Relaxed structures: Ru2B3

One point defect at a time was put into Ru2B3: B vacancy (3-fold site); B interstitial; H interstitial. The perfect cell has 40 atoms. Its lattice was held, and the atoms relaxed.

Ru2B3 (P63/mmc), relaxed in PBE (VASP):
{"group": "P6_3/mmc", "cell": {"a": 2.918, "c": 12.817}, "sites": [["B", "2d", "1/3", "2/3", 0.75], ["B", "4f", "1/3", "2/3", 0.5305], ["Ru", "4f", "1/3", "2/3", 0.1399]]}

A neutral B vacancy (3-fold site) in Ru2B3 (P63/mmc), 40-atom cell, relaxed in PBE (VASP):
{"group": "P3m1", "cell": {"a": 5.836, "c": 12.817}, "sites": [["B", "1a", 0, 0, 0.7447], ["B", "1a", 0, 0, 0.9706], ["B", "1c", "2/3", "1/3", 0.0303], ["B", "1c", "2/3", "1/3", 0.2492], ["B", "1c", "2/3", "1/3", 0.4695], ["B", "3d", 0.0004, 0.5002, 0.9698], ["B", "3d", 0.0028, 0.5014, 0.5295], ["B", "3d", 0.0075, 0.5038, 0.7498], ["B", "3d", 0.1597, 0.3194, 0.4712], ["B", "3d", 0.1657, 0.3314, 0.2504], ["B", "3d", 0.1665, 0.3331, 0.0303], ["Ru", "1a", 0, 0, 0.1397], ["Ru", "1a", 0, 0, 0.3595], ["Ru", "1c", "2/3", "1/3", 0.6391], ["Ru", "1c", "2/3", "1/3", 0.8599], ["Ru", "3d", 0.0003, 0.5001, 0.1402], ["Ru", "3d", 0.0007, 0.5003, 0.3603], ["Ru", "3d", 0.1657, 0.3314, 0.8605], ["Ru", "3d", 0.1673, 0.3346, 0.6405]]}

A neutral B interstitial in Ru2B3 (P63/mmc), 40-atom cell, relaxed in PBE (VASP):
{"group": "P-6m2", "cell": {"a": 5.836, "c": 12.817}, "sites": [["B", "1b", 0, 0, 0.5], ["B", "1c", "1/3", "2/3", 0], ["B", "1e", "2/3", "1/3", 0], ["B", "2g", 0, 0, 0.2806], ["B", "2i", "2/3", "1/3", 0.2241], ["B", "3j", 0.161, 0.3219, 0], ["B", "3k", 0.0011, 0.5006, 0.5], ["B", "6n", 0.0006, 0.5003, 0.2815], ["B", "6n", 0.1659, 0.3319, 0.2207], ["Ru", "2g", 0, 0, 0.1103], ["Ru", "2i", "2/3", "1/3", 0.3905], ["Ru", "6n", 0.1663, 0.3326, 0.3902], ["Ru", "6n", 0.505, 0.01, 0.1108]]}

A neutral H interstitial in Ru2B3 (P63/mmc), 40-atom cell, relaxed in PBE (VASP):
{"group": "P3m1", "cell": {"a": 5.836, "c": 12.817}, "sites": [["B", "1a", 0, 0, 0.5303], ["B", "1a", 0, 0, 0.7495], ["B", "1a", 0, 0, 0.968], ["B", "1c", "2/3", "1/3", 0.0295], ["B", "1c", "2/3", "1/3", 0.248], ["B", "1c", "2/3", "1/3", 0.4715], ["B", "3d", 0.0001, 0.5, 0.9684], ["B", "3d", 0.0004, 0.5002, 0.531], ["B", "3d", 0.0004, 0.5002, 0.7497], ["B", "3d", 0.1638, 0.3277, 0.2466], ["B", "3d", 0.1648, 0.3295, 0.4697], ["B", "3d", 0.167, 0.3339, 0.0293], ["H", "1b", "1/3", "2/3", 0.3361], ["Ru", "1a", 0, 0, 0.1382], ["Ru", "1a", 0, 0, 0.3589], ["Ru", "1c", "2/3", "1/3", 0.64], ["Ru", "1c", "2/3", "1/3", 0.8594], ["Ru", "3d", 0.1665, 0.333, 0.6395], ["Ru", "3d", 0.1667, 0.3334, 0.8592], ["Ru", "3d", 0.5001, 0.0002, 0.139], ["Ru", "3d", 0.503, 0.006, 0.3595]]}
